Relaxed structures: Cd3SeTe2

Biaxial strain was applied to Cd3SeTe2 in the (001) plane. Positive strain is tensile. The atoms and the rest of the lattice relaxed, so that the only stress is the imposed one.

Cd3SeTe2 (I-4m2), -1.6% biaxial strain in the (001) plane, relaxed in PBEsol (VASP):
{"group": "I-4m2", "cell": {"a": 4.435, "c": 19.409}, "sites": [["Cd", "2a", 0, 0, 0], ["Cd", "4e", 0, 0, 0.3257], ["Se", "2d", 0, 0.5, 0.75], ["Te", "4f", 0, 0.5, 0.0872]]}

Cd3SeTe2 (I-4m2), -0.8% biaxial strain in the (001) plane, relaxed in PBEsol (VASP):
{"group": "I-4m2", "cell": {"a": 4.471, "c": 19.198}, "sites": [["Cd", "2a", 0, 0, 0], ["Cd", "4e", 0, 0, 0.3256], ["Se", "2d", 0, 0.5, 0.75], ["Te", "4f", 0, 0.5, 0.0872]]}

Cd3SeTe2 (I-4m2), +0.8% biaxial strain in the (001) plane, relaxed in PBEsol (VASP):
{"group": "I-4m2", "cell": {"a": 4.543, "c": 18.768}, "sites": [["Cd", "2a", 0, 0, 0], ["Cd", "4e", 0, 0, 0.3253], ["Se", "2d", 0, 0.5, 0.75], ["Te", "4f", 0, 0.5, 0.0874]]}

Cd3SeTe2 (I-4m2), +1.6% biaxial strain in the (001) plane, relaxed in PBEsol (VASP):
{"group": "I-4m2", "cell": {"a": 4.579, "c": 18.547}, "sites": [["Cd", "2a", 0, 0, 0], ["Cd", "4e", 0, 0, 0.3252], ["Se", "2d", 0, 0.5, 0.75], ["Te", "4f", 0, 0.5, 0.0875]]}

Cd3SeTe2 (I-4m2), +1.6% biaxial strain in the (001) plane, other dimensions held, relaxed in PBEsol (VASP):
{"group": "I-4m2", "cell": {"a": 4.579, "c": 18.985}, "sites": [["Cd", "2a", 0, 0, 0], ["Cd", "4e", 0, 0, 0.3255], ["Se", "2d", 0, 0.5, 0.75], ["Te", "4f", 0, 0.5, 0.0874]]}
